Cu4In3GaO8 (P2/m)

The starting structure is that of CuInO2 (P6_3/mmc), with 1/4 of the In replaced by Ga in one ordered arrangement.

How was it computed?
We optimised the atoms and lattice with plane-wave PBEsol in VASP, keeping the symmetry. We then ran the hybrid r2SCAN0 (VASP) on the result. For comparison we relaxed it with the machine-learned potential MACE-MPA-0.

Computing times, on virtual CPUs of a shared server
Method | k-points | One run
PBEsol (VASP) | 4×7×2 | 4.4 min on 2 CPUs
r2SCAN+D3(BJ) (VASP) | 4×7×2 | 5.6 min on 8 CPUs
r2SCAN0 (VASP) | 2×4×1 | 5.1 min on 6 CPUs
MACE-MPA-0 | n/a | under 1 s on 1 CPU
One run is the wall time to compute the 16-atom cell from scratch, at fixed geometry with those k-points, plus any analysis of its bands, orbitals and charges, which differs between methods.

What does the calculation predict?
Property | Method and value
Band gap (eV) | PBEsol gives 0.38, r2SCAN0 gives 2.76
Formation energy (eV/atom) | PBEsol gives −1.219, MACE-MPA-0 gives −1.303
Volume per atom (Å³) | PBEsol gives 12.98, MACE-MPA-0 gives 13.62
Bulk modulus (GPa) | MACE-MPA-0 gives 119
Harmonic-mean electron mass (m_e) | PBEsol gives 0.473

In PBEsol the gap is indirect; the valence edge is mainly Cu d; the conduction edge is mainly Cu d, In s and O s.

What is known of its stability?
At 0 K, MACE-MPA-0 finds no imaginary vibration in a supercell of 32 atoms.

Where are the atoms?
data_Cu4In3GaO8
_symmetry_space_group_name_H-M 'P2/m'
_symmetry_Int_Tables_number 10
_cell_length_a 5.594
_cell_length_b 3.222
_cell_length_c 11.523
_cell_angle_alpha 90
_cell_angle_beta 90.3
_cell_angle_gamma 90
loop_
_atom_site_label
_atom_site_fract_x
_atom_site_fract_y
_atom_site_fract_z
O1 0.3529 0 0.0868
O2 0.1683 0.5 0.5955
O3 0.3326 0 0.4039
O4 0.8094 0.5 0.0869
Cu1 0.1898 0.5 0.754
Cu2 0.3514 0 0.2453
Ga1 0.5 0.5 0
In1 0 0 0
In2 0 0 0.5
In3 0.5 0.5 0.5

In has 6 O at 2.16 to 2.21 Å; Ga has 6 O at 2.00 to 2.07 Å.